Relaxed structures: TiGeSi

Films of TiGeSi with (010) faces were cut to different thicknesses. Each has the bulk's composition, and bare surfaces. Indices refer to the conventional cell of the ordered crystal (Fdd2). The in-plane lattice was held at the bulk's, and all atoms relaxed.

The (010) surface of TiGeSi (Fdd2), 4.3 Å film, relaxed in PBEsol (GPAW):
6
Lattice="4.8378 0.0003 0 -2.3736 4.2155 0 0 0 15.1543" pbc="T T F"
Ge 0.782 3.944 6.235
Si 2.876 2.36 6.618
Ti 0.655 1.074 6.703
Si 4.063 0.252 8.537
Ti -0.532 3.182 8.452
Ge 1.968 1.836 8.919

The (010) surface of TiGeSi (Fdd2), 6.5 Å film, relaxed in PBEsol (GPAW):
9
Lattice="4.8378 0.0003 0 -2.3736 4.2155 0 0 0 17.3086" pbc="T T F"
Ge 0.671 3.847 6.382
Ti 0.593 1.041 6.507
Si 3.047 2.491 6.472
Si 4.211 0.367 8.654
Ge 1.86 1.741 8.654
Ti -0.57 3.161 8.654
Si 1.789 0.338 10.836
Ti 1.849 3.188 10.802
Ge -0.558 1.743 10.927

The (010) surface of TiGeSi (Fdd2), 8.6 Å film, relaxed in PBEsol (GPAW):
12
Lattice="4.8378 0.0003 0 -2.3736 4.2155 0 0 0 19.4629" pbc="T T F"
Ge 0.66 3.828 6.365
Ti 0.6 1.046 6.502
Si 3.056 2.494 6.49
Si 4.202 0.34 8.608
Ge 1.86 1.755 8.639
Ti -0.567 3.185 8.653
Ge -0.558 1.754 10.824
Ti 1.852 3.185 10.81
Si 1.783 0.34 10.855
Ti 3.019 1.046 12.961
Si 0.637 2.494 12.973
Ge -1.759 3.827 13.098

The (010) surface of TiGeSi (Fdd2), 10.8 Å film, relaxed in PBEsol (GPAW):
15
Lattice="4.8378 0.0003 0 -2.3736 4.2155 0 0 0 21.6172" pbc="T T F"
Ge 0.667 3.834 6.369
Ti 0.594 1.038 6.506
Si 3.05 2.487 6.477
Si 4.208 0.336 8.62
Ge 1.851 1.757 8.63
Ti -0.572 3.174 8.649
Si 1.805 0.359 10.809
Ge -0.562 1.743 10.809
Ti 1.837 3.168 10.809
Ti 3.023 1.049 12.968
Si 0.631 2.492 12.997
Ge -1.764 3.848 12.987
Ti 0.619 1.081 15.111
Si 3.026 2.445 15.14
Ge 0.683 3.862 15.248
